Relaxed structures: NbMoN2

One point defect at a time was put into NbMoN2: N vacancy (next to 2 Mo and 4 Nb); Nb vacancy; Mo vacancy. The perfect cell has 32 atoms. Its lattice was held, and the atoms relaxed.

NbMoN2 (Pmma), relaxed in r2SCAN:
{"group": "Pmma", "cell": {"a": 5.745, "b": 2.907, "c": 4.974}, "sites": [["Mo", "2a", 0, 0, 0], ["N", "2e", 0.25, 0, 0.6662], ["N", "2f", 0.25, 0.5, 0.1623], ["Nb", "2d", 0, 0.5, 0.5]]}

NbMoN2 (Pmma), relaxed in PBEsol:
{"group": "Pmma", "cell": {"a": 5.713, "b": 2.883, "c": 4.948}, "sites": [["Mo", "2a", 0, 0, 0], ["N", "2e", 0.25, 0, 0.6682], ["N", "2f", 0.25, 0.5, 0.1622], ["Nb", "2d", 0, 0.5, 0.5]]}

A neutral N vacancy (next to 2 Mo and 4 Nb) in NbMoN2 (Pmma), 32-atom cell, relaxed in r2SCAN:
{"group": "Fmm2", "cell": {"a": 11.49, "b": 11.629, "c": 9.947}, "sites": [["Mo", "8d", 0.1248, 0, 0.6217], ["Mo", "8d", 0.1249, 0, 0.1204], ["Mo", "16e", 0.1246, 0.2488, 0.6184], ["N", "4a", 0, 0, 0.7863], ["N", "8b", 0.25, 0.25, 0.4526], ["N", "8c", 0, 0.1216, 0.5358], ["N", "8c", 0, 0.1242, 0.0417], ["N", "8c", 0, 0.2482, 0.2861], ["N", "8d", 0.2498, 0, 0.4556], ["N", "16e", 0.249, 0.1256, 0.2018], ["Nb", "16e", 0.1247, 0.1241, 0.8717], ["Nb", "16e", 0.127, 0.1277, 0.3715]]}

A neutral N vacancy (next to 2 Mo and 4 Nb) in NbMoN2 (Pmma), 32-atom cell, relaxed in PBEsol:
{"group": "Fmm2", "cell": {"a": 11.426, "b": 11.53, "c": 9.895}, "sites": [["Mo", "8d", 0.1248, 0, 0.6211], ["Mo", "8d", 0.1253, 0, 0.1193], ["Mo", "16e", 0.1246, 0.2493, 0.6191], ["N", "4a", 0, 0, 0.7854], ["N", "8b", 0.25, 0.25, 0.4538], ["N", "8c", 0, 0.1224, 0.5367], ["N", "8c", 0, 0.124, 0.0417], ["N", "8c", 0, 0.2479, 0.2853], ["N", "8d", 0.2499, 0, 0.4561], ["N", "16e", 0.2491, 0.1254, 0.2017], ["Nb", "16e", 0.1247, 0.1245, 0.8711], ["Nb", "16e", 0.1268, 0.1273, 0.3716]]}

A neutral Nb vacancy in NbMoN2 (Pmma), 32-atom cell, relaxed in r2SCAN:
{"group": "C2/m", "cell": {"a": 9.947, "b": 11.629, "c": 7.599, "beta": 130.88}, "sites": [["Mo", "4h", 0, 0.1231, 0.5], ["Mo", "4h", 0, 0.3767, 0.5], ["Mo", "8j", 0.2482, 0.1263, 0.9995], ["N", "4i", 0.2039, 0, 0.754], ["N", "4i", 0.2051, 0.5, 0.7481], ["N", "8j", 0.0366, 0.3719, 0.2488], ["N", "8j", 0.0437, 0.1245, 0.2519], ["N", "8j", 0.2065, 0.2482, 0.7491], ["Nb", "2a", 0, 0, 0], ["Nb", "4f", 0.25, 0.25, 0.5], ["Nb", "4g", 0, 0.2549, 0], ["Nb", "4i", 0.2381, 0.5, 0.4756]]}

A neutral Nb vacancy in NbMoN2 (Pmma), 32-atom cell, relaxed in PBEsol:
{"group": "C2/m", "cell": {"a": 9.895, "b": 11.53, "c": 7.558, "beta": 130.89}, "sites": [["Mo", "4h", 0, 0.1237, 0.5], ["Mo", "4h", 0, 0.3759, 0.5], ["Mo", "8j", 0.2491, 0.1252, 0.9994], ["N", "4i", 0.2048, 0, 0.7538], ["N", "4i", 0.2048, 0.5, 0.7476], ["N", "8j", 0.0358, 0.3722, 0.2486], ["N", "8j", 0.0424, 0.1244, 0.2518], ["N", "8j", 0.2067, 0.2483, 0.7501], ["Nb", "2a", 0, 0, 0], ["Nb", "4f", 0.25, 0.25, 0.5], ["Nb", "4g", 0, 0.2538, 0], ["Nb", "4i", 0.2393, 0.5, 0.4784]]}

A neutral Mo vacancy in NbMoN2 (Pmma), 32-atom cell, relaxed in r2SCAN:
{"group": "C2/m", "cell": {"a": 9.947, "b": 11.629, "c": 7.599, "beta": 130.88}, "sites": [["Mo", "2d", 0, 0.5, 0.5], ["Mo", "4e", 0.25, 0.25, 0], ["Mo", "4h", 0, 0.2517, 0.5], ["Mo", "4i", 0.2446, 0, 0.9864], ["N", "4i", 0.0422, 0.5, 0.2524], ["N", "4i", 0.0469, 0, 0.2452], ["N", "8j", 0.04, 0.2505, 0.2501], ["N", "8j", 0.2071, 0.1289, 0.751], ["N", "8j", 0.2074, 0.3752, 0.7514], ["Nb", "4g", 0, 0.1242, 0], ["Nb", "4g", 0, 0.3786, 0], ["Nb", "8j", 0.2454, 0.1266, 0.4999]]}

A neutral Mo vacancy in NbMoN2 (Pmma), 32-atom cell, relaxed in PBEsol:
{"group": "C2/m", "cell": {"a": 9.895, "b": 11.53, "c": 7.558, "beta": 130.89}, "sites": [["Mo", "2d", 0, 0.5, 0.5], ["Mo", "4e", 0.25, 0.25, 0], ["Mo", "4h", 0, 0.2514, 0.5], ["Mo", "4i", 0.2438, 0, 0.9861], ["N", "4i", 0.0406, 0.5, 0.251], ["N", "4i", 0.0457, 0, 0.2466], ["N", "8j", 0.0396, 0.2503, 0.2505], ["N", "8j", 0.2066, 0.1286, 0.7507], ["N", "8j", 0.2072, 0.3752, 0.7513], ["Nb", "4g", 0, 0.1242, 0], ["Nb", "4g", 0, 0.3776, 0], ["Nb", "8j", 0.2461, 0.126, 0.4999]]}
